Mn3PtN (P-4m2)

The starting structure is Materials Project mp-7070.

We optimised the atoms and lattice with plane-wave PBEsol in VASP, keeping the symmetry. We then ran rSCAN (VASP) on the result.

Computing times, on virtual CPUs of a shared AMD EPYC server
Method | k-points | One run
PBEsol (VASP) | 9×9×4 | 2.9 min on 4 CPUs
rSCAN (VASP) | 9×9×4 | 8.9 min on 4 CPUs
HSE06 (VASP) | 5×5×3 | 55 min on 16 CPUs
One run is the wall time to compute the 10-atom cell from scratch, at fixed geometry with those k-points, plus any analysis of its bands, orbitals and charges, which differs between methods.

The formation energy's elemental references include antiferromagnetic fcc Mn. The density of states is a broadened average over interpolated bands, and can be 20% or more from the value at the Fermi level itself. Bulk Mn3PtN was computed with one antiparallel order, which can lower its symmetry. At its relaxed geometry under PBEsol, the parallel order ends about 235 meV per magnetic atom higher, and no other order was tried.

The crystal is tetragonal (P-4m2). Its 10-atom cell in POSCAR format:
Mn3PtN
1.0
-3.8509 0 0
0 -3.8509 0
0 0 7.6275
N Mn Pt
2 6 2
Direct
0.5 0.5 0.25
0.5 0.5 0.75
0 0.5 0.2639
0.5 0.5 0
0.5 0 0.2361
0 0.5 0.7639
0.5 0.5 0.5
0.5 0 0.7361
0 0 0
0 0 0.5

Method | Formation energy (eV/atom) | Volume per atom (Å³) | Density of states within 0.4 eV of E_F (states/eV per atom)
PBEsol | −0.454 | 11.31 | 0.82
rSCAN | n/a | n/a | 0.43

It has no band gap in PBEsol, and the states at the Fermi level are mainly Mn d.

A sample of this composition has been made, with a cell that fits Pm-3m (quoted by Takenaka et al., 2014).

The machine-learned potential PET-OMat-S relaxes the crystal into a higher symmetry, or very nearly so.